Relaxed structures: Mo2ReS5Se

Sheets with different numbers of layers were taken from layered Mo2ReS5Se, stacked as in the bulk. Each sheet stands free in vacuum, and its atoms and in-plane lattice relaxed.

Mo2ReS5Se (Cm), relaxed in PBE+D3(BJ) (GPAW):
{"group": "Cm", "cell": {"a": 15.183, "b": 3.148, "c": 7.072, "beta": 111.45}, "sites": [["Mo", "2a", 0.1726, 0.5, 0.3444], ["Mo", "2a", 0.334, 0, 0.6631], ["Re", "2a", 0.4945, 0.5, 0.985], ["S", "2a", 0.1108, 0.5, 0.9731], ["S", "2a", 0.1671, 0, 0.5945], ["S", "2a", 0.2815, 0, 0.2986], ["S", "2a", 0.33, 0.5, 0.9182], ["S", "2a", 0.4477, 0.5, 0.6285], ["Se", "2a", 0.4939, 0, 0.2646]]}

A sheet of Mo2ReS5Se (Cm), 1 layer, relaxed in PBE+D3(BJ) (GPAW):
9
Lattice="8.5037 0.0126 0 -0.5898 3.0993 0 0 0 16.2863" pbc="T T F"
Se 0.621 1.724 6.525
S 3.697 0.704 6.613
S 6.054 2.758 6.618
Mo 5.461 1.039 8.205
Mo 2.562 2.093 8.184
Re 7.777 3.086 8.192
S 0.621 1.724 9.638
S 3.672 0.699 9.775
S 6.074 2.762 9.786

A sheet of Mo2ReS5Se (Cm), 2 layers, relaxed in PBE+D3(BJ) (GPAW):
18
Lattice="8.4538 0.006 0 -0.5888 3.0937 0 0 0 22.3377" pbc="T T F"
Se 0.614 1.72 6.516
S 3.676 0.7 6.6
S 6.023 2.749 6.603
Mo 5.435 1.034 8.199
Mo 2.543 2.087 8.18
Re 7.736 3.075 8.193
S 0.618 1.72 9.655
S 3.645 0.694 9.772
S 6.042 2.753 9.79
Se 5.437 1.035 12.558
S 0.04 0.008 12.662
S 2.392 2.058 12.672
Mo 7.346 1.398 14.236
Mo 1.802 0.343 14.263
Re 4.122 2.387 14.252
S 5.435 1.034 15.714
S 0.011 0.002 15.829
S 2.41 2.062 15.842
